Pb6SSe2Te3 (C2/m)

Pb6SSe2Te3 was derived from Ge6SSe2Te3 (C2/m; itself made from Ge2SeTe by substitution) by replacing Ge by Pb.

How was it computed?
PBE: plane-wave DFT (Quantum ESPRESSO), gave the structure
PBE0@PBE: hybrid DFT (GPAW), at the PBE geometry
PET-OMAD-S: machine-learned potential, relaxed for itself
LAK: meta-GGA DFT (VASP), at the PBE geometry

Computing times, on virtual CPUs of a shared server
Method | k-points | One run
PBE (Quantum ESPRESSO) | 5×5×4 | 4.2 min on 16 CPUs
LAK (VASP) | 5×5×4 | not given
PBE0@PBE (GPAW) | 3×3×2 | not given
PET-OMAD-S | n/a | under 1 s on 1 CPU
One run is the wall time to compute the 12-atom cell from scratch, at fixed geometry with those k-points, plus any analysis of its bands, orbitals and charges, which differs between methods.

The PBE0@PBE k-mesh misses a band edge, which was reached by a step of 0.52 eV along the PBE bands. Spin-orbit coupling is left out of the properties listed below, though the crystal holds Pb and Te. The formation energy's elemental references include the S8 molecule.

What does the calculation predict?
Property | Method and value
Band gap (eV) | PBE gives 0.62, PBE0@PBE gives 1.55, LAK gives 1.17
Formation energy (eV/atom) | PBE gives −0.477, PET-OMAD-S gives −0.445
Volume per atom (Å³) | PBE gives 32.01, PET-OMAD-S gives 30.37
Bulk modulus (GPa) | PET-OMAD-S gives 46

In PBE the gap is nearly direct; the valence edge is mainly Te p, Pb s and Se p; the conduction edge is mainly Pb p.

What is known of its stability?
At 0 K, PET-OMAD-S finds no imaginary vibration at the zone centre.

Where are the atoms?
data_Pb6SSe2Te3
_symmetry_space_group_name_H-M 'C2/m'
_symmetry_Int_Tables_number 12
_cell_length_a 7.775
_cell_length_b 13.469
_cell_length_c 7.78
_cell_angle_alpha 90
_cell_angle_beta 109.47
_cell_angle_gamma 90
loop_
_atom_site_label
_atom_site_fract_x
_atom_site_fract_y
_atom_site_fract_z
S1 0 0.5 0.5
Pb1 0.2601 0.1633 0.27
Pb2 0.2508 0 0.7326
Se1 0 0.166 0.5
Te1 0 0.3306 0
Te2 0 0 0